Relaxed structures: PtPd12Bi3

One point defect at a time was put into PtPd12Bi3: Pd vacancy (site 3 of 5); Pt-on-Pd antisite (site 3 of 5). The perfect cell has 32 atoms. Its lattice was held, and the atoms relaxed.

A neutral Pd vacancy (site 3 of 5) in PtPd12Bi3 (P4/mmm), 32-atom cell, relaxed in r2SCAN:
{"group": "I4mm", "cell": {"a": 5.727, "c": 32.5}, "sites": [["Bi", "4b", 0, 0.5, 0.1187], ["Bi", "4b", 0, 0.5, 0.2487], ["Bi", "4b", 0, 0.5, 0.3818], ["Pd", "2a", 0, 0, 0.001], ["Pd", "2a", 0, 0, 0.2493], ["Pd", "2a", 0, 0, 0.3748], ["Pd", "2a", 0, 0, 0.5003], ["Pd", "2a", 0, 0, 0.6248], ["Pd", "2a", 0, 0, 0.7504], ["Pd", "2a", 0, 0, 0.8747], ["Pd", "8c", 0.2486, 0.2486, 0.185], ["Pd", "8c", 0.2492, 0.2492, 0.0602], ["Pd", "8c", 0.2494, 0.2494, 0.9415], ["Pd", "8c", 0.2496, 0.2496, 0.313], ["Pt", "4b", 0, 0.5, 0.001]]}

A neutral Pd vacancy (site 3 of 5) in PtPd12Bi3 (P4/mmm), 32-atom cell, relaxed in PBEsol:
{"group": "I4mm", "cell": {"a": 5.68, "c": 32.238}, "sites": [["Bi", "4b", 0, 0.5, 0.1192], ["Bi", "4b", 0, 0.5, 0.2487], ["Bi", "4b", 0, 0.5, 0.3812], ["Pd", "2a", 0, 0, 0.0009], ["Pd", "2a", 0, 0, 0.2493], ["Pd", "2a", 0, 0, 0.3751], ["Pd", "2a", 0, 0, 0.5002], ["Pd", "2a", 0, 0, 0.6247], ["Pd", "2a", 0, 0, 0.7505], ["Pd", "2a", 0, 0, 0.8749], ["Pd", "8c", 0.2489, 0.2489, 0.1851], ["Pd", "8c", 0.2494, 0.2494, 0.06], ["Pd", "8c", 0.2495, 0.2495, 0.9415], ["Pd", "8c", 0.2495, 0.2495, 0.3131], ["Pt", "4b", 0, 0.5, 0.0009]]}

A neutral Pt-on-Pd antisite (site 3 of 5) in PtPd12Bi3 (P4/mmm), 32-atom cell, relaxed in r2SCAN:
{"group": "I4mm", "cell": {"a": 5.727, "c": 32.5}, "sites": [["Bi", "4b", 0, 0.5, 0.118], ["Bi", "4b", 0, 0.5, 0.2503], ["Bi", "4b", 0, 0.5, 0.382], ["Pd", "2a", 0, 0, 0.2503], ["Pd", "2a", 0, 0, 0.3743], ["Pd", "2a", 0, 0, 0.5002], ["Pd", "2a", 0, 0, 0.6255], ["Pd", "2a", 0, 0, 0.7495], ["Pd", "2a", 0, 0, 0.8744], ["Pd", "2a", 0, 0, 0.9997], ["Pd", "8c", 0.2493, 0.2493, 0.0589], ["Pd", "8c", 0.2496, 0.2496, 0.187], ["Pd", "8c", 0.2496, 0.2496, 0.4409], ["Pd", "8c", 0.2497, 0.2497, 0.8131], ["Pt", "2a", 0, 0, 0.1261], ["Pt", "4b", 0, 0.5, 0.4998]]}

A neutral Pt-on-Pd antisite (site 3 of 5) in PtPd12Bi3 (P4/mmm), 32-atom cell, relaxed in PBEsol:
{"group": "I4mm", "cell": {"a": 5.68, "c": 32.238}, "sites": [["Bi", "4b", 0, 0.5, 0.1185], ["Bi", "4b", 0, 0.5, 0.2503], ["Bi", "4b", 0, 0.5, 0.3814], ["Pd", "2a", 0, 0, 0.2503], ["Pd", "2a", 0, 0, 0.3746], ["Pd", "2a", 0, 0, 0.5002], ["Pd", "2a", 0, 0, 0.6252], ["Pd", "2a", 0, 0, 0.7496], ["Pd", "2a", 0, 0, 0.8747], ["Pd", "2a", 0, 0, 0.9997], ["Pd", "8c", 0.2494, 0.2494, 0.0588], ["Pd", "8c", 0.2497, 0.2497, 0.1869], ["Pd", "8c", 0.2497, 0.2497, 0.441], ["Pd", "8c", 0.2497, 0.2497, 0.8133], ["Pt", "2a", 0, 0, 0.1258], ["Pt", "4b", 0, 0.5, 0.4998]]}
